TiPt4S3Se7 (P3m1)

This crystal was derived from SnPt4S3Se7 (P3m1; itself made from PtSe2 by substitution) by replacing Sn by Ti.

The geometry is from r2SCAN+D3(BJ) (VASP, 500 eV cutoff) under symmetry constraints. Values from rev-vdW-DF2 (VASP) follow a separate relaxation.

Computing times, on virtual CPUs of a shared Intel Xeon server
Method | k-points | One run
r2SCAN+D3(BJ) (VASP) | 10×10×1 | 4.1 min on 6 CPUs
rev-vdW-DF2 (VASP) | 10×10×1 | 3.1 min on 12 CPUs
r2SCAN (VASP) | 10×10×1 | 25 min on 2 CPUs
v2-sregTM (VASP) | 10×10×1 | 10 min on 2 CPUs
HSE06+D3(BJ) (VASP) | 10×10×1 | 34 min on 16 CPUs
One run is the wall time to compute the 15-atom cell from scratch, at fixed geometry with those k-points, plus any analysis of its bands, orbitals and charges, which differs between methods. HSE06+D3(BJ) (VASP) takes its exact exchange from every second k-point along each axis.

The formation energy's elemental references include the S8 molecule. The density of states is a broadened average over interpolated bands, and can be 20% or more from the value at the Fermi level itself.

The crystal is trigonal (P3m1). Its primitive cell in fractional coordinates:
a, b, c = 3.64, 3.64, 26.944 Å; α, β, γ = 90°, 90°, 120°
S 0.3333 0.6667 0.0464
S 0.3333 0.6667 0.2368
S 0.3333 0.6667 0.8551
Se 0.6667 0.3333 0.1433
Se 0.6667 0.3333 0.3396
Se 0.6667 0.3333 0.5555
Se 0.3333 0.6667 0.4494
Se 0.6667 0.3333 0.7613
Se 0.3333 0.6667 0.6554
Se 0.6667 0.3333 0.9528
Ti 0 0 0.3942
Pt 0 0 0.002
Pt 0 0 0.1922
Pt 0 0 0.6055
Pt 0 0 0.8106

Formation energy (eV/atom): r2SCAN+D3(BJ) gives −0.623, rev-vdW-DF2 gives −0.546
Volume per atom (Å³): r2SCAN+D3(BJ) gives 20.61, rev-vdW-DF2 gives 20.28
Density of states within 0.4 eV of E_F (states/eV per atom): r2SCAN+D3(BJ) gives 0.17, rev-vdW-DF2 gives 0.30

It has no band gap in r2SCAN+D3(BJ), and the states at the Fermi level are mainly Ti d and Se p. The tight-binding model GFN1-xTB disagrees on the density of states within 0.4 eV of E_F, giving 0.75 states/eV per atom.